Trigonal NaGdNi6O8 from first principles

The starting structure is that of NaErPd6O8 (Pm-3), with Er replaced by Gd, and Pd replaced by Ni.

Method
VASP relaxed the atoms and the lattice in PBE+U, with PBE PAW potentials (O, Na_pv, Ni_pv, Gd), a 520 eV cutoff, Gaussian smearing of 0.05 eV, U = 6.2 eV on Ni d, U = 6 eV on Gd f and 4×4×4 k-points along the computed cell's own vectors. The spins are collinear and spin–orbit coupling is left out, so no moment has an orbital part. An atom's moment is the part within a sphere round it, so the atoms' moments needn't add up to the cell's. In a test, such moments on V to Ni lay typically 0.2 to 0.4 μB from measured ordered moments. In a test, a search of spin orders like the one below ended with antiparallel spins for three in four known antiferromagnets, and with parallel ones for seven in eight ferromagnets.

Computing times, on virtual CPUs of a shared server
Method | k-points | Work | Runs | Total CPU time
PBE+U (VASP) | 4×4×4 | 1 cell of 16 atoms, relaxed | 11 | 14 h
A total includes any relaxation, mostly from another method's geometry, and further runs for band edges, spin states, other properties or references, whose cells and meshes can differ.

The relaxed crystal lies within 0.1 Å of the higher symmetry Pm-3. In a test of crystals so near a higher symmetry, about one in twenty had stopped over 1 meV per atom short of its minimum. The PBE+U formation energy is against the pure elements, each relaxed by the same method but with no U on Ni. It includes the fitted corrections of Wang et al. (2021) that the Materials Project uses: −0.687 eV for each O and −2.541 eV for each Ni. In a test on known compounds, such values lay typically 0.05 eV per atom from measured enthalpies, and over 0.18 in one case of ten. It doesn't show whether the crystal is stable against other compounds.

Structure
The crystal is trigonal, R3 (No. 146, hexagonal axes), with a = 8.056 Å, c = 9.769 Å. These and the sites are of the conventional cell, and the computed one has 16 atoms.

Element | Site | Position | Spin moment in PBE+U (μB)
O | 3a | 0, 0, 0.2439 | 0.09
O | 3a | 0, 0, 0.7520 | −0.17
O | 9b | 0.5074, 0.0099, 0.2520 | −0.04
O | 9b | 0.1619, 0.3288, 0.0828 | 0.05
Na | 3a | 0, 0, 0.5003 | 0.00
Ni | 9b | 0.2466, 0.2516, 0.2533 | 1.75
Ni | 9b | 0.4188, 0.0808, 0.0802 | −1.74
Gd | 3a | 0, 0, 0.9991 | 6.84

Results
Net spin moment of the 16-atom cell: PBE+U gives 7.00 μB
Formation energy: PBE+U gives −1.385 eV/atom
Volume: PBE+U gives 11.44 Å³ per atom

In PBE+U the state given has antiparallel spins that don't cancel, and a gap at the computed k-points. Its spins started with sizes of 3 μB on Ni and 7 μB on Gd. The crystal was first relaxed from a start with parallel spins, and two other patterns of signs were then tried at that geometry. The lower lay 141 meV per atom of Gd or Ni below the first state, so it was relaxed in its turn and is the one given. The first had parallel spins, with a net moment of 17.63 μB for this cell. An order that wasn't tried may lie lower. The relaxation kept the symmetry of the atoms and their starting spins. Any distortions of under 0.02 Å were then averaged out. The crystal started in the space group Pm-3 and ended in R3. That change may belong to this one state at 0 K, and need not be seen in a sample.